Crystal record: Hg2ZnSeTe2 (Imm2)

The starting structure is that of HgTe (F-43m), with 1/3 of the Te replaced by Se and 1/3 of the Hg replaced by Zn in one ordered arrangement.

Method
We optimised the atoms and lattice with plane-wave PBEsol in GPAW, keeping the symmetry. For comparison we relaxed it with the machine-learned potential PET-MAD-S 1.6.

Computing times, on virtual CPUs of a shared server
Method | k-points | One run
PBEsol (GPAW) | 6×6×6 | 6.1 min on 4 CPUs
PET-MAD-S 1.6 | n/a | under 1 s on 1 CPU
One run is the wall time to compute the 6-atom cell from scratch, at fixed geometry with those k-points, plus any analysis of its bands, orbitals and charges, which differs between methods.

Properties
Method | Formation energy (eV/atom) | Volume per atom (Å³) | Bulk modulus (GPa) | Highest TO phonon at Γ (cm⁻¹)
PBEsol | −0.272 | 30.17 | n/a | n/a
PET-MAD-S 1.6 | −0.365 | 30.96 | 45 | 183

It has no band gap in PBEsol. The force field Stillinger-Weber disagrees on the highest TO phonon at Γ, giving 292 cm⁻¹.

Stability
At 0 K, PBEsol in the program VASP finds no imaginary vibration at the zone centre.

Structure
data_Hg2ZnSeTe2
_symmetry_space_group_name_H-M 'Imm2'
_symmetry_Int_Tables_number 44
_cell_length_a 4.382
_cell_length_b 4.417
_cell_length_c 18.706
_cell_angle_alpha 90
_cell_angle_beta 90
_cell_angle_gamma 90
loop_
_atom_site_label
_atom_site_fract_x
_atom_site_fract_y
_atom_site_fract_z
Zn1 0 0 0.3404
Se1 0.5 0 0.4063
Te1 0 0.5 0.264
Te2 0.5 0 0.0802
Hg1 0 0 0.9878
Hg2 0 0 0.6713

Zn has 2 Se at 2.51 and 2 Te at 2.63 Å.